Relaxed structures: Au4InSn

In Au4InSn, every Sn atom was replaced by Sb or Bi. Each began in the structure of Au4InSn, and the atoms and the lattice relaxed within its symmetry.

Au4InBi (R3), held on the lattice of Au4InSn, relaxed in PBEsol (VASP):
{"group": "R3", "cell": {"a": 5.501, "c": 13.355}, "sites": [["Au", "3a", 0, 0, 0.6665], ["Au", "9b", 0.0005, 0.5623, 0.1668], ["Bi", "3a", 0, 0, 0.0375], ["In", "3a", 0, 0, 0.2956]]}
